SrCa2MoN4 (Pmn21)

SrCa2MoN4 was modelled from SrCa2WN4 (Pmn21) by replacing W by Mo.

HSE06: hybrid DFT (VASP), gave the structure
r2SCAN: meta-GGA DFT (VASP), relaxed for itself
PET-MAD-S 1.6: machine-learned potential, relaxed for itself

Computing times, on virtual CPUs of a shared Intel Xeon server
Method | k-points | One run
HSE06 (VASP) | 2×2×3 | 9.1 min on 16 CPUs
r2SCAN (VASP) | 4×4×5 | 4.8 min on 4 CPUs
TASK (VASP) | 4×4×5 | 35 min on 2 CPUs
r2SCANh (VASP) | 2×3×3 | 5.5 min on 16 CPUs
PET-MAD-S 1.6 | n/a | under 1 s on 1 CPU
One run is the wall time to compute the 16-atom cell from scratch, at fixed geometry with those k-points, plus any analysis of its bands, orbitals and charges, which differs between methods. Semilocal runs correct the energies, forces and stresses of HSE06 (VASP) for a coarse k-mesh, and a single run's time leaves them out.

Optical values are for the mean permittivity over polarisations, from direct transitions, broadened by 0.1 eV or more, and lack excitons, local fields and phonons. They have a k-mesh of their own (6×6×8), which can leave them a few per cent off. For HSE06 they come from its own bands, often on a coarser mesh. The onset of absorption is not the band gap. In tests on known crystals, it was typically 23% too low in PBEsol and 8% too low in r2SCAN, but 9% too high with the hybrid HSE06. In tests on transparent crystals, the index at 589 nm was typically 11% too high in PBEsol and 6% too high in r2SCAN, and 3 or 4% off with the hybrid HSE06. The HSE06 k-mesh is coarse, which can put its gap about 0.1 eV off.

Band gap (eV): HSE06 gives 3.71, r2SCAN gives 2.98
Formation energy (eV/atom): HSE06 gives −1.013, r2SCAN gives −1.198, PET-MAD-S 1.6 gives −1.180
Volume per atom (Å³): HSE06 gives 17.45, r2SCAN gives 17.49, PET-MAD-S 1.6 gives 17.43
Onset of strong absorption (10 per μm), in eV: HSE06 gives 4.17, r2SCAN gives 3.38
Reflectance at 589 nm (%): HSE06 gives 15.5, r2SCAN gives 19.0
Refractive index at 589 nm: HSE06 gives 2.30, r2SCAN gives 2.55

In HSE06 the gap is nearly direct; the valence edge is mainly N p.

At 0 K, PET-MAD-S 1.6 finds no imaginary vibration in a supercell of 64 atoms.

data_SrCa2MoN4
_symmetry_space_group_name_H-M 'Pmn21'
_symmetry_Int_Tables_number 31
_cell_length_a 7.764
_cell_length_b 6.484
_cell_length_c 5.545
_cell_angle_alpha 90
_cell_angle_beta 90
_cell_angle_gamma 90
loop_
_atom_site_label
_atom_site_fract_x
_atom_site_fract_y
_atom_site_fract_z
N1 0 0.9004 0.4693
N2 0 0.2038 0.8611
N3 0.202 0.3163 0.4318
Ca1 0.2553 0.3268 0.0047
Sr1 0 0.8487 0.9963
Mo1 0 0.1855 0.5324

Sr has 5 N at 2.42 to 2.94 Å; Ca has 4 N at 2.28 to 2.41 Å; Mo has 4 N at 1.83 to 1.88 Å.